Relaxed structures: ZrTi3Si4

In ZrTi3Si4, one Zr atom in 4 was replaced by Hf or W. All runs used one cell of 32 atoms, in which the atoms and the lattice relaxed.

ZrTi3Si4 (Pm), relaxed in LDA (VASP):
{"group": "Pm", "cell": {"a": 5.026, "b": 3.635, "c": 6.557, "beta": 90.68}, "sites": [["Si", "1a", 0.1511, 0, 0.4514], ["Si", "1a", 0.3562, 0, 0.9613], ["Si", "1b", 0.6395, 0.5, 0.0566], ["Si", "1b", 0.8545, 0.5, 0.5304], ["Ti", "1a", 0.6271, 0, 0.3243], ["Ti", "1b", 0.1288, 0.5, 0.1772], ["Ti", "1b", 0.3735, 0.5, 0.6754], ["Zr", "1a", 0.8693, 0, 0.8233]]}

Hf substituting for Zr in ZrTi3Si4 (Pm), 1 in 4, relaxed in LDA (VASP):
32
Lattice="-4.9828 0 -6.5211 5.0573 0 -6.5779 -5.0201 -7.265 0.0284" pbc="T T T"
Ti -4.308 -5.45 -11.918
Ti -1.807 -3.633 -10.965
Si -4.203 -3.633 -10.119
Si 0.814 0 -10.148
Si -5.697 -5.448 -9.592
Si -0.677 -1.817 -9.62
Ti -3.093 -5.453 -8.658
Ti -3.1 -1.815 -8.655
Ti 1.927 -1.812 -8.686
Zr -5.631 -3.631 -7.674
Zr -0.611 -3.634 -7.702
Zr -0.613 0 -7.702
Si -3.191 -3.636 -6.784
Si 1.829 -3.629 -6.813
Si -3.203 0 -6.788
Si 1.831 0 -6.817
Si -1.769 -5.454 -6.172
Si -1.777 -1.815 -6.169
Si 3.251 -1.811 -6.2
Si -6.797 -5.449 -6.141
Ti -4.342 -5.451 -5.363
Ti -4.345 -1.814 -5.369
Ti 0.678 -1.814 -5.392
Ti -1.844 -3.632 -4.415
Ti -1.849 0 -4.413
Ti 3.173 0 -4.442
Si -4.24 -3.632 -3.569
Si 0.778 0 -3.593
Si -0.713 -1.812 -3.066
Si -5.734 -5.453 -3.038
Ti -3.138 -5.45 -2.105
Hf -0.65 0 -1.154

W substituting for Zr in ZrTi3Si4 (Pm), 1 in 4, relaxed in LDA (VASP):
32
Lattice="-4.9726 0 -6.4742 5.019 0 -6.5094 -4.9958 -7.258 0.0176" pbc="T T T"
Ti -4.321 -5.446 -11.833
Ti -1.813 -3.637 -10.871
Si 0.776 0 -10.061
Si -4.203 -3.616 -10.042
Si -5.686 -5.435 -9.518
Si -0.69 -1.824 -9.536
Ti -3.095 -5.449 -8.594
Ti -3.107 -1.818 -8.578
Ti 1.9 -1.809 -8.612
Zr -5.608 -3.626 -7.61
Zr -0.612 -3.632 -7.627
Zr -0.632 0 -7.639
Si -3.27 0 -6.77
Si 1.829 0 -6.778
Si -3.178 -3.643 -6.727
Si 1.818 -3.615 -6.744
Si 3.236 -1.786 -6.165
Si -6.79 -5.456 -6.101
Si -1.76 -5.472 -6.148
Si -1.795 -1.802 -6.119
Ti -4.322 -5.472 -5.323
Ti -4.344 -1.812 -5.341
Ti 0.674 -1.786 -5.34
Ti -1.836 -3.621 -4.379
Ti -1.865 0 -4.359
Ti 3.16 0 -4.401
Si -4.226 -3.642 -3.55
Si 0.769 0 -3.535
Si -5.712 -5.476 -2.986
Si -0.716 -1.782 -3.003
Ti -3.13 -5.44 -2.086
W -0.66 0 -1.152
